Relaxed structures: Sr2CoCuP2

One point defect at a time was put into Sr2CoCuP2: P vacancy (next to 3 Cu); P-on-Cu antisite; Sr vacancy. The perfect cell has 24 atoms. Its lattice was held, and the atoms relaxed.

Sr2CoCuP2 (P-6m2), spin-polarized, relaxed in PBEsol:
{"group": "P-6m2", "cell": {"a": 3.916, "c": 8.826}, "sites": [["Co", "1e", "2/3", "1/3", 0], ["Cu", "1d", "1/3", "2/3", 0.5], ["P", "1c", "1/3", "2/3", 0], ["P", "1f", "2/3", "1/3", 0.5], ["Sr", "2g", 0, 0, 0.2446]]}

Sr2CoCuP2 (P-6m2), spin-polarized, relaxed in r2SCAN+rVV10:
{"group": "P-6m2", "cell": {"a": 3.975, "c": 8.806}, "sites": [["Co", "1c", "1/3", "2/3", 0], ["Cu", "1f", "2/3", "1/3", 0.5], ["P", "1d", "1/3", "2/3", 0.5], ["P", "1e", "2/3", "1/3", 0], ["Sr", "2g", 0, 0, 0.2491]]}

A neutral P vacancy (next to 3 Cu) in Sr2CoCuP2 (P-6m2), 24-atom cell, spin-polarized, relaxed in r2SCAN:
{"group": "P-6m2", "cell": {"a": 7.974, "c": 8.857}, "sites": [["Co", "1a", 0, 0, 0], ["Co", "3j", 0.5032, 0.0065, 0], ["Cu", "1f", "2/3", "1/3", 0.5], ["Cu", "3k", 0.1874, 0.3749, 0.5], ["P", "1e", "2/3", "1/3", 0], ["P", "3j", 0.1665, 0.333, 0], ["P", "3k", 0.5044, 0.0088, 0.5], ["Sr", "2h", "1/3", "2/3", 0.2319], ["Sr", "6n", 0.3321, 0.1661, 0.2485]]}

A neutral P vacancy (next to 3 Cu) in Sr2CoCuP2 (P-6m2), 24-atom cell, spin-polarized, relaxed in PBEsol:
{"group": "P-6m2", "cell": {"a": 7.833, "c": 8.826}, "sites": [["Co", "1a", 0, 0, 0], ["Co", "3j", 0.5006, 0.0012, 0], ["Cu", "1f", "2/3", "1/3", 0.5], ["Cu", "3k", 0.1829, 0.3657, 0.5], ["P", "1e", "2/3", "1/3", 0], ["P", "3j", 0.1663, 0.3325, 0], ["P", "3k", 0.5046, 0.0091, 0.5], ["Sr", "2h", "1/3", "2/3", 0.2368], ["Sr", "6n", 0.3343, 0.1671, 0.2456]]}

A neutral P vacancy (next to 3 Cu) in Sr2CoCuP2 (P-6m2), 24-atom cell, spin-polarized, relaxed in r2SCAN+rVV10:
{"group": "P-6m2", "cell": {"a": 7.949, "c": 8.806}, "sites": [["Co", "1a", 0, 0, 0], ["Co", "3j", 0.503, 0.0061, 0], ["Cu", "1f", "2/3", "1/3", 0.5], ["Cu", "3k", 0.1851, 0.3702, 0.5], ["P", "1e", "2/3", "1/3", 0], ["P", "3j", 0.1665, 0.333, 0], ["P", "3k", 0.504, 0.008, 0.5], ["Sr", "2h", "1/3", "2/3", 0.2341], ["Sr", "6n", 0.3317, 0.1659, 0.2491]]}

A neutral P-on-Cu antisite in Sr2CoCuP2 (P-6m2), 24-atom cell, spin-polarized, relaxed in r2SCAN:
{"group": "P-6m2", "cell": {"a": 7.974, "c": 8.857}, "sites": [["Co", "1c", "1/3", "2/3", 0], ["Co", "3j", 0.3258, 0.1629, 0], ["Cu", "3k", 0.0032, 0.5016, 0.5], ["P", "1a", 0, 0, 0], ["P", "1b", 0, 0, 0.5], ["P", "1d", "1/3", "2/3", 0.5], ["P", "3j", 0.0015, 0.5008, 0], ["P", "3k", 0.3569, 0.1785, 0.5], ["Sr", "2i", "2/3", "1/3", 0.2329], ["Sr", "6n", 0.1642, 0.3284, 0.2486]]}

A neutral P-on-Cu antisite in Sr2CoCuP2 (P-6m2), 24-atom cell, spin-polarized, relaxed in PBEsol:
{"group": "P-6m2", "cell": {"a": 7.833, "c": 8.826}, "sites": [["Co", "1c", "1/3", "2/3", 0], ["Co", "3j", 0.3326, 0.1663, 0], ["Cu", "3k", 0.0043, 0.5021, 0.5], ["P", "1a", 0, 0, 0], ["P", "1b", 0, 0, 0.5], ["P", "1d", "1/3", "2/3", 0.5], ["P", "3j", 0.002, 0.501, 0], ["P", "3k", 0.3529, 0.1765, 0.5], ["Sr", "2i", "2/3", "1/3", 0.2367], ["Sr", "6n", 0.1649, 0.3297, 0.2463]]}

A neutral P-on-Cu antisite in Sr2CoCuP2 (P-6m2), 24-atom cell, spin-polarized, relaxed in r2SCAN+rVV10:
{"group": "P-6m2", "cell": {"a": 7.949, "c": 8.806}, "sites": [["Co", "1c", "1/3", "2/3", 0], ["Co", "3j", 0.3261, 0.1631, 0], ["Cu", "3k", 0.0033, 0.5017, 0.5], ["P", "1a", 0, 0, 0], ["P", "1b", 0, 0, 0.5], ["P", "1d", "1/3", "2/3", 0.5], ["P", "3j", 0.0015, 0.5007, 0], ["P", "3k", 0.3565, 0.1783, 0.5], ["Sr", "2i", "2/3", "1/3", 0.2335], ["Sr", "6n", 0.1643, 0.3285, 0.2487]]}

A neutral Sr vacancy in Sr2CoCuP2 (P-6m2), 24-atom cell, spin-polarized, relaxed in r2SCAN:
{"group": "P3m1", "cell": {"a": 7.974, "c": 8.857}, "sites": [["Co", "1a", 0, 0, 0.997], ["Co", "3d", 0.0084, 0.5042, 0.0069], ["Cu", "1c", "2/3", "1/3", 0.5052], ["Cu", "3d", 0.1695, 0.3391, 0.4972], ["P", "1a", 0, 0, 0.4962], ["P", "1c", "2/3", "1/3", 0.9993], ["P", "3d", 0.1638, 0.3276, 0.9865], ["P", "3d", 0.5006, 0.0012, 0.5035], ["Sr", "1b", "1/3", "2/3", 0.75], ["Sr", "3d", 0.3327, 0.1663, 0.2564], ["Sr", "3d", 0.3343, 0.1672, 0.7512]]}

A neutral Sr vacancy in Sr2CoCuP2 (P-6m2), 24-atom cell, spin-polarized, relaxed in PBEsol:
{"group": "P3m1", "cell": {"a": 7.833, "c": 8.826}, "sites": [["Co", "1c", "2/3", "1/3", 0.9994], ["Co", "3d", 0.1601, 0.3202, 0.0025], ["Cu", "1b", "1/3", "2/3", 0.5038], ["Cu", "3d", 0.3292, 0.1646, 0.4968], ["P", "1b", "1/3", "2/3", 0.0003], ["P", "1c", "2/3", "1/3", 0.4973], ["P", "3d", 0.167, 0.3341, 0.5033], ["P", "3d", 0.3406, 0.1703, 0.9975], ["Sr", "1a", 0, 0, 0.7477], ["Sr", "3d", 0.0012, 0.5006, 0.2507], ["Sr", "3d", 0.0018, 0.5009, 0.7506]]}

A neutral Sr vacancy in Sr2CoCuP2 (P-6m2), 24-atom cell, spin-polarized, relaxed in r2SCAN+rVV10:
{"group": "P3m1", "cell": {"a": 7.949, "c": 8.806}, "sites": [["Co", "1c", "2/3", "1/3", 0.9975], ["Co", "3d", 0.1624, 0.3249, 0.0077], ["Cu", "1b", "1/3", "2/3", 0.5048], ["Cu", "3d", 0.3277, 0.1639, 0.4969], ["P", "1b", "1/3", "2/3", 0.999], ["P", "1c", "2/3", "1/3", 0.4966], ["P", "3d", 0.1672, 0.3343, 0.503], ["P", "3d", 0.3388, 0.1694, 0.9868], ["Sr", "1a", 0, 0, 0.75], ["Sr", "3d", 0.001, 0.5005, 0.7512], ["Sr", "3d", 0.5004, 0.0007, 0.256]]}
